Monoclinic Ti2Si2O7 from first principles

Ti2Si2O7 was modelled from Sc2Si2O7 (C2/m) by replacing Sc by Ti.

PBEsol: plane-wave DFT (our DFT code), gave the structure
MACE-MPA-0: machine-learned potential, relaxed for itself
r2SCAN: meta-GGA DFT (our DFT code), relaxed for itself

Computing times, on virtual CPUs of a shared AMD EPYC server
Method | k-points | One run
PBEsol (our DFT code) | 6×6×7 | 66 s on 1 CPU
r2SCAN (our DFT code) | 6×6×7 | 68 s on 1 CPU
mTASK (VASP) | 6×6×7 | not given
MACE-MPA-0 | n/a | under 1 s on 1 CPU
One run is the wall time to compute the 11-atom cell from scratch, at fixed geometry with those k-points, plus any analysis of its bands, orbitals and charges, which differs between methods.

PBEsol often misses the gap of magnetic compounds like this one. The density of states is a broadened average over interpolated bands, and can be 20% or more from the value at the Fermi level itself. Bulk Ti2Si2O7 was computed with parallel spins. At its relaxed geometry under PBEsol, the lower of two antiparallel starts ends within 15 meV per magnetic atom, so the true order is left open.

Method | Formation energy (eV/atom) | Spin moment per atom (μB) | Volume per atom (Å³) | Density of states within 0.4 eV of E_F (states/eV per atom)
PBEsol | −2.821 | 0.18 | 10.92 | 0.47
MACE-MPA-0 | −2.918 | n/a | 11.29 | n/a
r2SCAN | −3.020 | 0.18 | 10.99 | 0.32

It has no band gap in PBEsol, and the states at the Fermi level are mainly Ti d. The hybrid HSE06 in our DFT code has no result, as its electronic state failed the program's own checks. The hybrid HSEsol in our DFT code has no result, as its electronic state failed the program's own checks.

At 0 K, PBEsol finds it unstable against strain.

The crystal is monoclinic (C2/m). Its primitive cell in fractional coordinates:
a, b, c = 5.115, 5.115, 4.825 Å; α, β, γ = 97.08°, 97.08°, 103.89°
O 0 0 0.5
O 0.3974 0.3974 0.7078
O 0.6026 0.6026 0.2922
O 0.0716 0.4031 0.2059
O 0.9284 0.5969 0.7941
O 0.5969 0.9284 0.7941
O 0.4031 0.0716 0.2059
Si 0.2273 0.2273 0.4005
Si 0.7727 0.7727 0.5995
Ti 0.6761 0.3239 0
Ti 0.3239 0.6761 0